Relaxed structures: BaRhCu2

The outermost plane of Cu on both faces of a (11-20) film of BaRhCu2 was replaced by Ni, Pd or Ag. The film has 16 atoms in its cell. They relaxed, at the in-plane lattice that an earlier step gave it.

A (11-20) film of BaRhCu2, about 8 Å thick (on the ordered crystal's own axes), relaxed in PBEsol:
16
Lattice="7.2394 -0.0002 0 -2.2004 5.4155 0 0 0 19.4063" pbc="T T F"
Ba 2.52 2.708 6.427
Cu 4.717 0.698 6.543
Cu 0.322 4.718 6.543
Rh -1.1 2.708 6.619
Ba 0 0 8.479
Rh 3.62 0 8.59
Cu 5.039 2.047 8.687
Cu 0 3.368 8.687
Cu 4.72 0.66 10.72
Cu 0.319 4.755 10.72
Rh -1.1 2.708 10.816
Ba 2.52 2.708 10.927
Rh 3.62 0 12.788
Cu 5.042 2.01 12.863
Cu -0.003 3.406 12.863
Ba 0 0 12.979

A (11-20) film of BaRhCu2, about 8 Å thick (on the ordered crystal's own axes), relaxed in r2SCAN:
16
Lattice="7.2394 -0.0002 0 -2.2004 5.4155 0 0 0 19.4063" pbc="T T F"
Ba 2.52 2.708 6.271
Cu 4.713 0.698 6.527
Cu 0.326 4.718 6.527
Rh -1.1 2.708 6.591
Ba 0 0 8.478
Rh 3.62 0 8.583
Cu 5.039 2.05 8.676
Cu 0 3.366 8.676
Cu 4.72 0.658 10.73
Cu 0.319 4.758 10.73
Rh -1.1 2.708 10.823
Ba 2.52 2.708 10.929
Rh 3.62 0 12.815
Cu 5.046 2.01 12.879
Cu -0.007 3.406 12.879
Ba 0 0 13.135

A (11-20) film of BaRhCu2, about 8 Å thick (on the ordered crystal's own axes), with Ni for the outermost Cu, spin-polarized, relaxed in PBEsol:
16
Lattice="7.2394 -0.0002 0 -2.2004 5.4155 0 0 0 19.5525" pbc="T T F"
Ba 2.52 2.708 6.435
Ni 4.656 0.756 6.702
Rh -1.1 2.708 6.735
Ni 0.383 4.659 6.702
Ba 0 0 8.475
Rh 3.62 0 8.682
Cu 5.006 2.041 8.763
Cu 0.033 3.374 8.763
Cu 4.753 0.667 10.79
Cu 0.286 4.749 10.79
Rh -1.1 2.708 10.871
Ba 2.52 2.708 11.078
Rh 3.62 0 12.817
Ni 5.103 1.951 12.851
Ni -0.064 3.464 12.851
Ba 0 0 13.118

A (11-20) film of BaRhCu2, about 8 Å thick (on the ordered crystal's own axes), with Ni for the outermost Cu, spin-polarized, relaxed in r2SCAN (doubtful):
16
Lattice="7.2394 -0.0002 0 -2.2004 5.4155 0 0 0 19.5525" pbc="T T F"
Ba 2.52 2.708 6.252
Ni 4.644 0.786 6.679
Rh -1.1 2.708 6.655
Ni 0.395 4.63 6.679
Ba 0 0 8.484
Rh 3.62 0 8.669
Cu 5.03 2.053 8.748
Cu 0.009 3.362 8.748
Cu 4.729 0.654 10.805
Cu 0.31 4.761 10.805
Rh -1.1 2.708 10.884
Ba 2.52 2.708 11.068
Rh 3.62 0 12.897
Ni 5.115 1.922 12.874
Ni -0.076 3.494 12.874
Ba 0 0 13.301

A (11-20) film of BaRhCu2, about 8 Å thick (on the ordered crystal's own axes), with Pd for the outermost Cu, relaxed in PBEsol:
16
Lattice="7.2394 -0.0002 0 -2.2004 5.4155 0 0 0 19.5525" pbc="T T F"
Ba 2.52 2.708 6.4
Pd 4.803 0.588 6.538
Pd 0.236 4.827 6.538
Rh -1.1 2.708 6.726
Ba 0 0 8.542
Rh 3.62 0 8.73
Cu 5.001 2.029 8.745
Cu 0.038 3.387 8.745
Cu 4.758 0.679 10.807
Rh -1.1 2.708 10.823
Cu 0.281 4.737 10.807
Ba 2.52 2.708 11.011
Rh 3.62 0 12.826
Pd 4.956 2.119 13.015
Pd 0.083 3.296 13.015
Ba 0 0 13.153

A (11-20) film of BaRhCu2, about 8 Å thick (on the ordered crystal's own axes), with Pd for the outermost Cu, relaxed in r2SCAN:
16
Lattice="7.2394 -0.0002 0 -2.2004 5.4155 0 0 0 19.5525" pbc="T T F"
Ba 2.52 2.708 6.296
Pd 4.817 0.572 6.493
Pd 0.222 4.843 6.493
Rh -1.1 2.708 6.706
Ba 0 0 8.543
Rh 3.62 0 8.707
Cu 5.007 2.033 8.741
Cu 0.032 3.383 8.741
Cu 4.752 0.675 10.812
Rh -1.1 2.708 10.846
Cu 0.287 4.741 10.812
Ba 2.52 2.708 11.01
Rh 3.62 0 12.847
Pd 4.942 2.136 13.059
Pd 0.097 3.28 13.059
Ba 0 0 13.256

A (11-20) film of BaRhCu2, about 8 Å thick (on the ordered crystal's own axes), with Ag for the outermost Cu, relaxed in PBEsol:
16
Lattice="7.2394 -0.0002 0 -2.2004 5.4155 0 0 0 19.5525" pbc="T T F"
Ag 4.868 0.539 6.296
Ag 0.171 4.877 6.296
Ba 2.52 2.708 6.624
Rh -1.1 2.708 6.751
Ba 0 0 8.612
Rh 3.62 0 8.606
Cu 5.038 2.061 8.802
Cu 0.001 3.355 8.802
Cu 4.721 0.647 10.751
Cu 0.318 4.769 10.751
Rh -1.1 2.708 10.946
Ba 2.52 2.708 10.94
Rh 3.62 0 12.801
Ba 0 0 12.929
Ag 4.891 2.169 13.256
Ag 0.148 3.247 13.256

A (11-20) film of BaRhCu2, about 8 Å thick (on the ordered crystal's own axes), with Ag for the outermost Cu, relaxed in r2SCAN:
16
Lattice="7.2394 -0.0002 0 -2.2004 5.4155 0 0 0 19.5525" pbc="T T F"
Ag 4.88 0.536 6.205
Ag 0.159 4.879 6.205
Ba 2.52 2.708 6.546
Rh -1.1 2.708 6.755
Ba 0 0 8.589
Rh 3.62 0 8.56
Cu 5.039 2.07 8.818
Cu 0 3.346 8.818
Cu 4.72 0.638 10.735
Cu 0.319 4.777 10.735
Rh -1.1 2.708 10.993
Ba 2.52 2.708 10.964
Rh 3.62 0 12.798
Ba 0 0 13.006
Ag 4.879 2.171 13.347
Ag 0.16 3.244 13.347
